Li4CuInSn2 (R-3m)

This crystal was modelled from Li4AgInSn2 (R-3m; itself made from Li2ZnSn by substitution) by replacing Ag by Cu.

We optimised the atoms and lattice with plane-wave PBE in GPAW, keeping the symmetry. For comparison we relaxed it with the machine-learned potential PET-MAD-S 1.6 and PBE+D3(BJ) (VASP).

Computing times, on virtual CPUs of a shared server
Method | k-points | One run
PBE (GPAW) | 9×9×9 | 3.1 min on 6 CPUs
PBE+D3(BJ) (VASP) | 9×9×9 | not given
PET-MAD-S 1.6 | n/a | under 1 s on 1 CPU
One run is the wall time to compute the 8-atom cell from scratch, at fixed geometry with those k-points, plus any analysis of its bands, orbitals and charges, which differs between methods.

A machine-learned potential finds that this structure, once disturbed, distorts and gains at least 40 meV per atom. The density of states is a broadened average over interpolated bands, and can be 20% or more from the value at the Fermi level itself.

{"space_group": "R-3m (No. 166, hexagonal axes)", "abc_angstrom": [4.65, 4.65, 22.89], "angles": [90, 90, 120], "sites": [["Li", "6c", 0, 0, 0.3733], ["Li", "6c", 0, 0, 0.1207], ["Cu", "3a", 0, 0, 0], ["In", "3b", 0, 0, 0.5], ["Sn", "6c", 0, 0, 0.2542]]}

Method | Formation energy (eV/atom) | Volume per atom (Å³) | Density of states at E_F (states/eV per atom)
PBE | −0.245 | 17.86 | 0.33
PET-MAD-S 1.6 | −0.249 | 17.33 | n/a
PBE+D3(BJ) | n/a | 16.63 | 0.31

It has no band gap in PBE.

At 0 K, PET-MAD-S 1.6 finds almost no stiffness against one strain.